Computed properties of Cd3Hg3S3Te2Se (P31m)

This crystal was modelled from CdHgSSe (P3m1; itself made from CdS by substitution) by replacing 66.7% of the Se by Te in an ordered pattern.

How was it computed?
PBE: plane-wave DFT (our DFT code), gave the structure
HSE06: hybrid DFT (VASP), at the PBE geometry
PET-OMAD-S+D3(BJ): machine-learned potential, relaxed for itself

Computing times, on virtual CPUs of a shared Intel Xeon (Granite Rapids) server
Method | k-points | One run
PBE (our DFT code) | 4×4×4 | 2.4 min on 1 CPU
r2SCAN (our DFT code) | 4×4×4 | 65 s on 1 CPU
HSE06 (VASP) | 2×2×2 | not given
PET-OMAD-S+D3(BJ) | n/a | 1.2 s on 1 CPU
One run is the wall time to compute the 12-atom cell from scratch, at fixed geometry with those k-points, plus any analysis of its bands, orbitals and charges, which differs between methods.

Spin-orbit coupling is left out of the properties listed below, though the crystal holds Hg and Te. The formation energy's elemental references include the S8 molecule.

Where are the atoms?
The crystal is trigonal (P31m). Its primitive cell in fractional coordinates:
a, b, c = 7.224, 7.614, 7.614 Å; α, β, γ = 60°, 90°, 90°
S 0.1182 0.6709 0.6624
S 0.1182 0 0.0043
S 0.1182 0.3291 0.3333
Te 0.6303 0.3333 0.6667
Te 0.6303 0.6667 0
Se 0.6296 0 0.3333
Cd 0.0277 0.3333 0.6667
Cd 0.0277 0.6667 0
Cd 0.006 0 0.3333
Hg 0.4772 0.6797 0.6536
Hg 0.4772 0 0.013
Hg 0.4772 0.3203 0.3333

Hg has 1 S at 2.59, 1 Se at 2.68 and 2 Te at 2.82 Å.

What does the calculation predict?
Property | PBE | HSE06 | PET-OMAD-S+D3(BJ)
Band gap (eV) | 0.00 | 0.47 | n/a
Formation energy (eV/atom) | −0.357 | n/a | −0.310
Volume per atom (Å³) | 30.22 | n/a | 27.57

It has no band gap in PBE.

What is known of its stability?
At 0 K, PBE finds no imaginary vibration at the zone centre, though PET-OMAD-S+D3(BJ) finds a vibration that is very soft or unstable.